Relaxed structures: RbNaPtF6

One point defect at a time was put into RbNaPtF6: F vacancy; F interstitial; H interstitial. The perfect cell has 27 atoms. Its lattice was held, and the atoms relaxed.

RbNaPtF6 (P312), relaxed in r2SCAN (VASP):
{"group": "P312", "cell": {"a": 5.67, "c": 5.911}, "sites": [["F", "6l", 0.3871, 0.044, 0.687], ["Na", "1d", "1/3", "2/3", 0.5], ["Pt", "1f", "2/3", "1/3", 0.5], ["Rb", "1a", 0, 0, 0]]}

RbNaPtF6 (P312), relaxed in PBEsol (Quantum ESPRESSO):
{"group": "P312", "cell": {"a": 5.726, "c": 5.817}, "sites": [["F", "6l", 0.3907, 0.0487, 0.6884], ["Na", "1d", "1/3", "2/3", 0.5], ["Pt", "1f", "2/3", "1/3", 0.5], ["Rb", "1a", 0, 0, 0]]}

A neutral F vacancy in RbNaPtF6 (P312), 27-atom cell, spin-polarized, relaxed in r2SCAN (VASP):
26
Lattice="-2.8351 -4.9105 5.9112 5.6702 0 5.9112 -2.8351 4.9105 5.9112" pbc="T T T"
F -0.936 -1.888 4.123
F -1.193 1.717 4.121
Rb -2.821 -4.867 5.889
Rb -0.049 -0.141 5.989
F 1.163 -2.098 7.435
F -1.703 -3.013 7.609
F 1.297 1.526 7.754
F 3.702 0.151 7.862
F -1.945 0.332 7.875
F -2.042 3.126 7.855
Pt -0.105 -3.219 8.745
Na 0.083 3.149 8.685
Na 2.765 -1.724 8.904
Na -2.858 -1.564 8.864
Pt 2.882 1.583 8.904
Pt -2.816 1.706 8.956
F 1.478 -3.362 9.916
F -0.828 -1.78 9.878
F 1.975 2.979 9.941
F 2.124 0.18 10.039
F -3.501 0.251 10.065
F -1.208 1.911 10.059
Rb -0.126 0.104 11.876
F -2.345 0.133 13.587
F 0.842 -1.945 13.679
F 1.255 1.6 13.762

A neutral F vacancy in RbNaPtF6 (P312), 27-atom cell, spin-polarized, relaxed in PBEsol (Quantum ESPRESSO):
26
Lattice="-2.863 -4.9589 5.8168 5.7261 0 5.8168 -2.863 4.9589 5.8168" pbc="T T T"
F -0.866 -1.888 4.005
F -1.257 1.71 4.072
Rb -0.06 -0.135 5.908
F 1.125 -2.103 7.333
F -1.707 -3.145 7.583
F 1.325 1.581 7.597
F 3.706 0.202 7.694
F -2.021 0.3 7.708
F -2.029 3.089 7.658
Na 0.082 3.194 8.561
Pt -0.082 -3.248 8.67
Na 2.809 -1.715 8.731
Na -2.896 -1.601 8.758
Pt 2.894 1.612 8.752
Pt -2.838 1.709 8.765
F 1.514 -3.316 9.808
F -0.851 -1.84 9.785
F 2.004 2.991 9.803
F 2.123 0.208 9.854
F -3.571 0.296 9.879
F -1.232 1.852 9.858
Rb 2.871 -4.908 11.615
Rb -0.108 0.09 11.692
F -2.298 0.172 13.442
F 0.84 -1.964 13.465
F 1.292 1.653 13.487

A neutral F interstitial in RbNaPtF6 (P312), 27-atom cell, spin-polarized, relaxed in r2SCAN (VASP):
{"group": "R32", "cell": {"a": 9.821, "c": 17.734}, "sites": [["F", "3b", 0, 0, 0.5], ["F", "18f", 0.0829, 0.2501, 0.5927], ["F", "18f", 0.0836, 0.2184, 0.2801], ["F", "18f", 0.0924, 0.5314, 0.6108], ["Na", "3a", 0, 0, 0], ["Na", "6c", 0, 0, 0.3687], ["Pt", "9d", 0, 0.3328, 0], ["Rb", "9e", 0, 0.6722, 0.5]]}

A neutral F interstitial in RbNaPtF6 (P312), 27-atom cell, spin-polarized, relaxed in PBEsol (Quantum ESPRESSO):
{"group": "R32", "cell": {"a": 9.918, "c": 17.45}, "sites": [["F", "3b", 0, 0, 0.5], ["F", "18f", 0.0813, 0.2237, 0.2779], ["F", "18f", 0.0816, 0.5018, 0.2614], ["F", "18f", 0.094, 0.5291, 0.6089], ["Na", "3a", 0, 0, 0], ["Na", "6c", 0, 0, 0.3681], ["Pt", "9d", 0, 0.3303, 0], ["Rb", "9e", 0, 0.6741, 0.5]]}

A neutral H interstitial in RbNaPtF6 (P312), 27-atom cell, spin-polarized, relaxed in r2SCAN (VASP):
28
Lattice="-2.8351 -4.9105 5.9112 5.6702 0 5.9112 -2.8351 4.9105 5.9112" pbc="T T T"
F -0.972 -1.814 3.909
F 2.158 0.065 4.121
H -2.014 2.596 4.622
F -1.077 2.439 4.86
Rb 0.105 0.032 5.939
F 3.194 -0.076 7.26
F 1.222 2.132 7.337
F 0.634 -2.015 7.689
F -1.998 3.064 7.743
F -2.04 0.253 7.783
F -1.777 -3.384 7.936
Pt 2.805 1.362 8.532
Na 2.705 -1.779 8.645
Pt -2.888 1.691 8.807
Na 0.02 3.172 8.835
Pt -0.066 -3.398 8.872
Na -2.812 -1.581 8.911
F 1.752 0.071 9.579
F 1.632 -3.332 9.835
F -3.733 0.281 9.867
F 2.379 2.777 9.899
F -0.88 -2.045 10.02
F -1.34 1.734 10.007
Rb 2.78 -4.8 11.839
Rb -0.045 -0.243 11.861
F 1.163 -2.294 13.48
F 1.248 1.683 13.499
F -2.155 0.132 13.627

A neutral H interstitial in RbNaPtF6 (P312), 27-atom cell, spin-polarized, relaxed in PBEsol (Quantum ESPRESSO):
28
Lattice="-2.863 -4.9589 5.8168 5.7261 0 5.8168 -2.863 4.9589 5.8168" pbc="T T T"
F -0.968 -1.888 3.893
F 2.12 0.13 4.01
H -2.003 2.586 4.567
F -1.049 2.432 4.799
Rb 0.108 0.048 5.871
F 3.231 -0.048 7.156
F 1.234 2.133 7.27
F 0.686 -2.039 7.54
F -2.094 0.273 7.632
F -2.097 3.071 7.601
F -1.74 -3.362 7.716
Pt 2.847 1.378 8.422
Na 2.751 -1.8 8.54
Pt -0.064 -3.406 8.692
Na -2.848 -1.608 8.738
Pt -2.933 1.687 8.674
Na -0.055 3.23 8.658
F 1.842 0.084 9.486
F 1.602 -3.375 9.687
F -3.733 0.276 9.744
F -0.859 -2.036 9.813
F -1.371 1.745 9.834
F 2.468 2.776 9.798
Rb 2.795 -4.843 11.644
Rb -0.054 -0.244 11.667
F 1.13 -2.324 13.25
F 1.243 1.658 13.314
F -2.189 0.158 13.382
